Relaxed structures: Ag2Cu7

Films of Ag2Cu7 with (11-20) faces were cut to different thicknesses. Each has the bulk's composition, and bare surfaces. Indices refer to the conventional cell of the ordered crystal (P-31m). On the cubic axes of the simpler crystal in which Cu and Ag aren't told apart, (11-20) is of the type {211}. The in-plane lattice was held at the bulk's, and all atoms relaxed.

The (11-20) surface of Ag2Cu7 (P-31m), 4.6 Å film, relaxed in r2SCAN:
18
Lattice="6.3656 0 0 0 7.9345 0 0 0 16.8548" pbc="T T F"
Cu 2.004 0 6.775
Cu 2.026 2.703 6.851
Cu 2.026 5.231 6.851
Ag 6.176 1.405 6.99
Ag 6.176 6.53 6.99
Cu 6.343 3.967 7.567
Cu 4.141 0 7.918
Cu 4.167 2.69 8.011
Cu 4.167 5.245 8.011
Cu 2.198 1.278 8.843
Cu 2.198 6.657 8.843
Cu 2.225 3.967 8.937
Cu 0.022 0 9.288
Ag 0.189 2.563 9.865
Ag 0.189 5.372 9.865
Cu 4.34 1.264 10.003
Cu 4.34 6.67 10.003
Cu 4.362 3.967 10.08

The (11-20) surface of Ag2Cu7 (P-31m), 4.6 Å film, relaxed in PBEsol:
18
Lattice="6.3277 0 0 0 7.8894 0 0 0 16.8548" pbc="T T F"
Cu 2.053 0 6.736
Cu 2.067 2.683 6.817
Cu 2.067 5.206 6.817
Ag 6.199 1.382 7.063
Ag 6.199 6.507 7.063
Cu 0.007 3.945 7.496
Cu 4.137 0 7.95
Cu 4.169 2.672 8.035
Cu 4.169 5.217 8.035
Cu 2.158 1.273 8.82
Cu 2.158 6.617 8.82
Cu 2.19 3.945 8.905
Cu 6.321 0 9.359
Ag 0.129 2.562 9.792
Ag 0.129 5.327 9.792
Cu 4.261 1.262 10.038
Cu 4.261 6.628 10.038
Cu 4.275 3.945 10.118

The (11-20) surface of Ag2Cu7 (P-31m), 6.8 Å film, relaxed in r2SCAN:
27
Lattice="6.3656 0 0 0 7.9345 0 0 0 19.1349" pbc="T T F"
Cu 2.158 0 6.798
Cu 2.073 2.692 6.824
Cu 2.073 5.243 6.824
Ag 6.237 1.356 7.047
Ag 6.237 6.579 7.047
Cu 6.321 3.967 7.308
Cu 4.226 0 8.142
Cu 4.18 2.677 8.064
Cu 4.18 5.258 8.064
Cu 2.186 1.297 8.846
Cu 2.186 6.637 8.846
Cu 2.184 3.967 8.871
Cu 0 0 9.567
Ag 0 2.585 9.567
Ag 0 5.349 9.567
Cu 4.18 1.297 10.289
Cu 4.181 3.967 10.264
Cu 4.18 6.637 10.289
Cu 2.14 0 10.993
Cu 2.186 2.677 11.071
Cu 2.186 5.258 11.071
Cu 0.044 3.967 11.827
Ag 0.129 1.356 12.088
Ag 0.129 6.579 12.088
Cu 4.208 0 12.336
Cu 4.292 2.692 12.31
Cu 4.292 5.243 12.31

The (11-20) surface of Ag2Cu7 (P-31m), 6.8 Å film, relaxed in PBEsol:
27
Lattice="6.3277 0 0 0 7.8894 0 0 0 19.1349" pbc="T T F"
Cu 2.15 0 6.8
Cu 2.071 2.675 6.823
Cu 2.071 5.215 6.823
Ag 6.218 1.345 7.087
Ag 6.218 6.545 7.087
Cu 6.291 3.945 7.318
Cu 4.205 0 8.144
Cu 4.162 2.659 8.069
Cu 4.162 5.231 8.069
Cu 2.168 1.292 8.848
Cu 2.168 6.598 8.848
Cu 2.169 3.945 8.87
Cu 0 0 9.567
Ag 0 2.577 9.567
Ag 0 5.313 9.567
Cu 4.159 1.292 10.287
Cu 4.159 3.945 10.265
Cu 4.159 6.598 10.287
Cu 2.123 0 10.991
Cu 2.165 2.659 11.066
Cu 2.165 5.231 11.066
Cu 0.037 3.945 11.817
Ag 0.11 1.345 12.048
Ag 0.11 6.545 12.048
Cu 4.178 0 12.335
Cu 4.257 2.675 12.312
Cu 4.257 5.215 12.312

The (11-20) surface of Ag2Cu7 (P-31m), 9.1 Å film, relaxed in r2SCAN:
36
Lattice="6.3656 0 0 0 7.9345 0 0 0 21.415" pbc="T T F"
Cu 2.09 0 6.838
Cu 2.018 2.694 6.871
Cu 2.018 5.241 6.871
Ag 6.174 1.356 7.007
Ag 6.174 6.578 7.007
Cu 6.253 3.967 7.245
Cu 4.153 2.679 8.098
Cu 4.153 5.256 8.098
Cu 4.192 0 8.165
Cu 2.185 1.298 8.886
Cu 2.218 3.967 8.925
Cu 2.185 6.637 8.886
Cu 6.352 0 9.491
Ag 6.358 2.612 9.508
Ag 6.358 5.323 9.508
Cu 4.189 1.304 10.336
Cu 4.189 6.631 10.336
Cu 4.224 3.967 10.391
Cu 2.142 0 11.024
Cu 2.177 2.663 11.078
Cu 2.177 5.271 11.078
Ag 0.008 1.355 11.907
Cu 0.014 3.967 11.924
Ag 0.008 6.579 11.907
Cu 4.148 0 12.49
Cu 4.181 2.67 12.529
Cu 4.181 5.265 12.529
Cu 2.212 1.288 13.317
Cu 2.174 3.967 13.25
Cu 2.212 6.646 13.317
Cu 0.112 0 14.17
Ag 0.192 2.611 14.408
Ag 0.192 5.323 14.408
Cu 4.348 1.274 14.544
Cu 4.348 6.661 14.544
Cu 4.275 3.967 14.577

The (11-20) surface of Ag2Cu7 (P-31m), 9.1 Å film, relaxed in PBEsol:
36
Lattice="6.3277 0 0 0 7.8894 0 0 0 21.415" pbc="T T F"
Cu 2.097 0 6.838
Cu 2.03 2.676 6.868
Cu 2.03 5.213 6.868
Ag 6.167 1.346 7.058
Ag 6.167 6.544 7.058
Cu 6.239 3.945 7.27
Cu 4.142 2.661 8.108
Cu 4.142 5.228 8.108
Cu 4.177 0 8.17
Cu 2.169 1.292 8.888
Cu 2.201 3.945 8.923
Cu 2.169 6.598 8.888
Cu 6.318 0 9.503
Ag 6.323 2.601 9.523
Ag 6.323 5.288 9.523
Cu 4.166 1.298 10.337
Cu 4.166 6.592 10.337
Cu 4.2 3.945 10.39
Cu 2.128 0 11.025
Cu 2.162 2.647 11.078
Cu 2.162 5.242 11.078
Ag 0.004 1.344 11.892
Cu 0.01 3.945 11.912
Ag 0.004 6.546 11.892
Cu 4.127 0 12.491
Cu 4.159 2.653 12.527
Cu 4.159 5.236 12.527
Cu 2.151 3.945 13.245
Cu 2.185 1.284 13.307
Cu 2.185 6.606 13.307
Cu 0.089 0 14.145
Ag 0.16 2.599 14.357
Ag 0.16 5.29 14.357
Cu 4.298 1.268 14.547
Cu 4.298 6.621 14.547
Cu 4.231 3.945 14.577
